Computed properties of Ta2NiMo6 (C2/m)

Ta2NiMo6 was built from Ta2WMo6 (C2/m) by replacing W by Ni.

Method
We optimised the atoms and lattice with plane-wave r2SCAN, keeping the symmetry. For comparison we relaxed it with the hybrid HSE06, PBEsol and the machine-learned potential PET-OMat-S.

Computing times, on virtual CPUs of a shared Intel Xeon server
Method | k-points | One run
r2SCAN | 8×8×7 | 3.3 min on 2 CPUs
PBEsol | 8×8×7 | 2.1 min on 2 CPUs
r2SCAN (second run) | 8×8×7 | 4.8 min on 1 CPU
HSE06 | 8×8×7 | 2.9 min on 12 CPUs
HSE12s | 8×8×7 | 2.3 min on 16 CPUs
PET-OMat-S | n/a | under 1 s on 1 CPU
One run is the wall time to compute the 9-atom cell from scratch, at fixed geometry with those k-points, plus any analysis of its bands, orbitals and charges, which differs between methods.

The properties listed below are for a state with no moment on Ni. HSE06 tends to make a metal's bands too wide and its moments too large, so a GGA is often nearer to measurement. The density of states is a broadened average over interpolated bands, and can be 20% or more from the value at the Fermi level itself.

Properties
Formation energy (eV/atom): r2SCAN gives 0.049, HSE06 gives 0.074, PBEsol gives 0.040, PET-OMat-S gives 0.026
Volume per atom (Å³): r2SCAN gives 15.67, HSE06 gives 15.53, PBEsol gives 15.37, PET-OMat-S gives 15.84
Bulk modulus (GPa): PET-OMat-S gives 222
Density of states at E_F (states/eV per atom): r2SCAN gives 0.83, HSE06 gives 0.55, PBEsol gives 0.93

It has no band gap in r2SCAN, and the states at the Fermi level are mainly Mo d and Ta d. It has none in HSE06 or HSE12s either.

Stability
At 0 K, PET-OMat-S finds no imaginary vibration in a supercell of 72 atoms. In r2SCAN it is unstable against its elements.

Structure
The crystal is monoclinic (C2/m). Its primitive cell in extended XYZ format, in Å:
9
Lattice="-2.3925 -2.2302 -6.1566 -2.3925 2.2302 -6.1566 5.1554 0 0.0473" pbc="T T T"
Mo -0.465 0 -2.723
Mo 0.836 0 -9.543
Mo 1.874 0 -4.088
Mo -1.504 0 -8.178
Mo -0.956 0 -5.513
Mo 1.326 0 -6.753
Ta 2.335 0 -1.365
Ta -1.964 0 -10.901
Ni 0 0 0